Relaxed structures: Cu2ZnSnSe4

In Cu2ZnSnSe4, one Cu atom in 8 (site 1 of 2) was replaced by Ge, As or In. All runs used one cell of 32 atoms, in which the atoms and the lattice relaxed.

Ge substituting for Cu (site 1 of 2) in Cu2ZnSnSe4 (I-4), 1 in 8, relaxed in r2SCAN:
{"group": "I-4", "cell": {"a": 8.16, "c": 23.018}, "sites": [["Cu", "2b", 0, 0, 0.5], ["Cu", "2c", 0, 0.5, 0.25], ["Cu", "2d", 0, 0.5, 0.75], ["Cu", "8g", 0.2406, 0.7511, 0.6275], ["Ge", "2a", 0, 0, 0], ["Se", "8g", 0.0144, 0.7308, 0.0679], ["Se", "8g", 0.015, 0.256, 0.8099], ["Se", "8g", 0.0161, 0.7549, 0.5593], ["Se", "8g", 0.0184, 0.2498, 0.3067], ["Sn", "8g", 0.2403, 0.2448, 0.6286], ["Zn", "4e", 0, 0, 0.247], ["Zn", "4f", 0, 0.5, 0.5022]]}

Ge substituting for Cu (site 1 of 2) in Cu2ZnSnSe4 (I-4), 1 in 8, relaxed in PBEsol:
{"group": "I-4", "cell": {"a": 8.103, "c": 22.844}, "sites": [["Cu", "2b", 0, 0, 0.5], ["Cu", "2c", 0, 0.5, 0.25], ["Cu", "2d", 0, 0.5, 0.75], ["Cu", "8g", 0.2404, 0.7512, 0.6274], ["Ge", "2a", 0, 0, 0], ["Se", "8g", 0.0164, 0.7306, 0.0678], ["Se", "8g", 0.0177, 0.2574, 0.8096], ["Se", "8g", 0.0183, 0.7564, 0.559], ["Se", "8g", 0.0211, 0.251, 0.3062], ["Sn", "8g", 0.2401, 0.2447, 0.6288], ["Zn", "4e", 0, 0, 0.2468], ["Zn", "4f", 0, 0.5, 0.5024]]}

Ge substituting for Cu (site 1 of 2) in Cu2ZnSnSe4 (I-4), 1 in 8, relaxed in r2SCAN+D3(BJ):
{"group": "I-4", "cell": {"a": 8.114, "c": 22.879}, "sites": [["Cu", "2b", 0, 0, 0.5], ["Cu", "2c", 0, 0.5, 0.25], ["Cu", "2d", 0, 0.5, 0.75], ["Cu", "8g", 0.2401, 0.7512, 0.6276], ["Ge", "2a", 0, 0, 0], ["Se", "8g", 0.0146, 0.7297, 0.0683], ["Se", "8g", 0.0152, 0.2563, 0.81], ["Se", "8g", 0.0163, 0.7551, 0.5592], ["Se", "8g", 0.019, 0.2496, 0.3065], ["Sn", "8g", 0.2399, 0.2444, 0.6288], ["Zn", "4e", 0, 0, 0.2466], ["Zn", "4f", 0, 0.5, 0.5023]]}

As substituting for Cu (site 1 of 2) in Cu2ZnSnSe4 (I-4), 1 in 8, relaxed in r2SCAN:
{"group": "I-4", "cell": {"a": 8.161, "c": 23.053}, "sites": [["As", "2a", 0, 0, 0], ["Cu", "2b", 0, 0, 0.5], ["Cu", "2c", 0, 0.5, 0.25], ["Cu", "2d", 0, 0.5, 0.75], ["Cu", "8g", 0.2421, 0.7511, 0.6289], ["Se", "8g", 0.0149, 0.2551, 0.8093], ["Se", "8g", 0.0168, 0.252, 0.3073], ["Se", "8g", 0.0209, 0.7565, 0.5599], ["Se", "8g", 0.023, 0.733, 0.0646], ["Sn", "8g", 0.2414, 0.2466, 0.6272], ["Zn", "4e", 0, 0, 0.2481], ["Zn", "4f", 0, 0.5, 0.5055]]}

As substituting for Cu (site 1 of 2) in Cu2ZnSnSe4 (I-4), 1 in 8, relaxed in PBEsol:
{"group": "I-4", "cell": {"a": 8.106, "c": 22.864}, "sites": [["As", "2a", 0, 0, 0], ["Cu", "2b", 0, 0, 0.5], ["Cu", "2c", 0, 0.5, 0.25], ["Cu", "2d", 0, 0.5, 0.75], ["Cu", "8g", 0.242, 0.751, 0.6292], ["Se", "8g", 0.0172, 0.2561, 0.8087], ["Se", "8g", 0.0182, 0.2536, 0.3071], ["Se", "8g", 0.0236, 0.7582, 0.5596], ["Se", "8g", 0.0259, 0.7324, 0.0643], ["Sn", "8g", 0.2418, 0.2473, 0.6268], ["Zn", "4e", 0, 0, 0.2485], ["Zn", "4f", 0, 0.5, 0.506]]}

As substituting for Cu (site 1 of 2) in Cu2ZnSnSe4 (I-4), 1 in 8, relaxed in r2SCAN+D3(BJ):
{"group": "I-4", "cell": {"a": 8.119, "c": 22.875}, "sites": [["As", "2a", 0, 0, 0], ["Cu", "2b", 0, 0, 0.5], ["Cu", "2c", 0, 0.5, 0.25], ["Cu", "2d", 0, 0.5, 0.75], ["Cu", "8g", 0.2425, 0.751, 0.6288], ["Se", "8g", 0.0148, 0.2552, 0.8094], ["Se", "8g", 0.017, 0.252, 0.3072], ["Se", "8g", 0.021, 0.7569, 0.5599], ["Se", "8g", 0.0232, 0.732, 0.0644], ["Sn", "8g", 0.2418, 0.2462, 0.627], ["Zn", "4e", 0, 0, 0.248], ["Zn", "4f", 0, 0.5, 0.5058]]}

In substituting for Cu (site 1 of 2) in Cu2ZnSnSe4 (I-4), 1 in 8, relaxed in r2SCAN:
{"group": "I-4", "cell": {"a": 8.175, "c": 23.03}, "sites": [["Cu", "2b", 0, 0, 0.5], ["Cu", "2c", 0, 0.5, 0.25], ["Cu", "2d", 0, 0.5, 0.75], ["Cu", "8g", 0.2408, 0.7501, 0.6286], ["In", "2a", 0, 0, 0], ["Se", "8g", 0.0176, 0.253, 0.3079], ["Se", "8g", 0.0182, 0.2542, 0.8083], ["Se", "8g", 0.0211, 0.7366, 0.0645], ["Se", "8g", 0.0218, 0.7557, 0.5593], ["Sn", "8g", 0.2384, 0.2495, 0.6281], ["Zn", "4e", 0, 0, 0.2493], ["Zn", "4f", 0, 0.5, 0.5051]]}

In substituting for Cu (site 1 of 2) in Cu2ZnSnSe4 (I-4), 1 in 8, relaxed in PBEsol:
{"group": "I-4", "cell": {"a": 8.117, "c": 22.867}, "sites": [["Cu", "2b", 0, 0, 0.5], ["Cu", "2c", 0, 0.5, 0.25], ["Cu", "2d", 0, 0.5, 0.75], ["Cu", "8g", 0.241, 0.7503, 0.6281], ["In", "2a", 0, 0, 0], ["Se", "8g", 0.0207, 0.2541, 0.3075], ["Se", "8g", 0.0216, 0.2553, 0.8079], ["Se", "8g", 0.0216, 0.7355, 0.065], ["Se", "8g", 0.023, 0.7571, 0.559], ["Sn", "8g", 0.2378, 0.2497, 0.6287], ["Zn", "4e", 0, 0, 0.2493], ["Zn", "4f", 0, 0.5, 0.505]]}

In substituting for Cu (site 1 of 2) in Cu2ZnSnSe4 (I-4), 1 in 8, relaxed in r2SCAN+D3(BJ):
{"group": "I-4", "cell": {"a": 8.129, "c": 22.882}, "sites": [["Cu", "2b", 0, 0, 0.5], ["Cu", "2c", 0, 0.5, 0.25], ["Cu", "2d", 0, 0.5, 0.75], ["Cu", "8g", 0.2412, 0.7502, 0.6285], ["In", "2a", 0, 0, 0], ["Se", "8g", 0.0178, 0.253, 0.3078], ["Se", "8g", 0.0186, 0.2542, 0.8083], ["Se", "8g", 0.0209, 0.7363, 0.0646], ["Se", "8g", 0.0223, 0.7559, 0.5592], ["Sn", "8g", 0.238, 0.2495, 0.6282], ["Zn", "4e", 0, 0, 0.2493], ["Zn", "4f", 0, 0.5, 0.505]]}
